Tetragonal Mn3CoAl4 from first principles

The starting structure is a calculated one from the Alexandria database (agm006003235).

We optimised the atoms and lattice with plane-wave r2SCAN in VASP, keeping the symmetry. For comparison we relaxed it with PBEsol (VASP) and the machine-learned potential MACE-MPA-0.

Computing times, on virtual CPUs of a shared Intel Xeon server
Method | k-points | One run
r2SCAN (VASP) | 13×13×3 | not given
r2SCAN (GPAW) | 13×13×3 | 7.6 min on 8 CPUs
PBEsol (VASP) | 13×13×3 | not given
MS0 (VASP) | 13×13×3 | not given
MACE-MPA-0 | n/a | under 1 s on 1 CPU
PBEsol+DMFT (w2dynamics) | 12×12×4 | not given
One run is the wall time to compute the 8-atom cell from scratch, at fixed geometry with those k-points, plus any analysis of its bands, orbitals and charges, which differs between methods. DMFT's k-points and times are for primitive cells, which can have fewer atoms, and one run covers its bands and all the iterations of its loop.

r2SCAN tends to overstate a metal's moments. The formation energy's elemental references include antiferromagnetic fcc Mn. The density of states is a broadened average over interpolated bands, and can be 20% or more from the value at the Fermi level itself. Bulk Mn3CoAl4 was computed with parallel spins. At its relaxed geometry under PBEsol, the lower of two antiparallel starts ends within 15 meV per magnetic atom, so the true order is left open. That test may not hold for r2SCAN, which finds much larger moments.

The crystal is tetragonal (P4/mmm). Its primitive cell in extended XYZ format, in Å:
8
Lattice="2.7601 0 0 0 2.7601 0 0 0 13.5253" pbc="T T T"
Al 1.38 1.38 1.781
Al 1.38 1.38 11.744
Al 1.38 1.38 5.314
Al 1.38 1.38 8.211
Mn 0 0 0
Mn 0 0 3.568
Mn 0 0 9.958
Co 0 0 6.763

Property | r2SCAN | PBEsol | MACE-MPA-0
Formation energy (eV/atom) | −0.379 | −0.341 | −0.381
Spin moment per atom (μB) | 0.98 | 0.83 | n/a
Volume per atom (Å³) | 12.88 | 12.35 | 12.87
Bulk modulus (GPa) | n/a | n/a | 142
Density of states at E_F (states/eV per atom) | 0.43 | 0.47 | n/a

It has no band gap in r2SCAN, and the states at the Fermi level are mainly Mn d. Dynamical mean-field theory (PBEsol+DMFT in w2dynamics; U = 7.3 eV and J = 0.88 eV on Co d; U = 6 eV and J = 0.76 eV on Mn d) describes the paramagnet at 600 K. Such results depend on U and J. The paramagnet is a bad metal, in which d electrons of Mn scatter too strongly to form quasiparticles, so it has no mass enhancement. It has unscreened d moments of up to 2.6 μB.

At 0 K, MACE-MPA-0 finds no imaginary vibration in a supercell of 32 atoms.